Relaxed structures: AlAs

In AlAs, one As atom in 18 was replaced by Se or Te. All runs used one cell of 36 atoms, in which the atoms and the lattice relaxed.

Se substituting for As in AlAs (P63mc), 1 in 18, relaxed in PBEsol (VASP):
{"group": "R3m", "cell": {"a": 12.091, "c": 19.577}, "sites": [["Al", "3a", 0, 0, 0.2219], ["Al", "3a", 0, 0, 0.556], ["Al", "3a", 0, 0, 0.8836], ["Al", "9b", 0.2184, 0.4367, 0.7219], ["Al", "9b", 0.2213, 0.1106, 0.389], ["Al", "9b", 0.222, 0.111, 0.7222], ["Al", "18c", 0.0005, 0.3346, 0.8881], ["As", "3a", 0, 0, 0.3474], ["As", "3a", 0, 0, 0.6818], ["As", "9b", 0.2214, 0.1107, 0.1803], ["As", "9b", 0.2215, 0.1107, 0.5145], ["As", "9b", 0.2216, 0.4431, 0.515], ["As", "18c", 0.0015, 0.3348, 0.0138], ["Se", "3a", 0, 0, 0.0136]]}

Te substituting for As in AlAs (P63mc), 1 in 18, relaxed in PBEsol (VASP):
{"group": "R3m", "cell": {"a": 12.155, "c": 19.621}, "sites": [["Al", "3a", 0, 0, 0.2212], ["Al", "3a", 0, 0, 0.5555], ["Al", "3a", 0, 0, 0.8762], ["Al", "9b", 0.2125, 0.425, 0.7251], ["Al", "9b", 0.2208, 0.1104, 0.3891], ["Al", "9b", 0.222, 0.444, 0.3875], ["Al", "18c", 0.001, 0.3341, 0.2215], ["As", "3a", 0, 0, 0.3471], ["As", "3a", 0, 0, 0.6816], ["As", "9b", 0.2206, 0.4412, 0.5133], ["As", "9b", 0.2216, 0.1108, 0.5146], ["As", "9b", 0.2217, 0.4435, 0.8493], ["As", "18c", 0.001, 0.3315, 0.3472], ["Te", "3a", 0, 0, 0.0139]]}
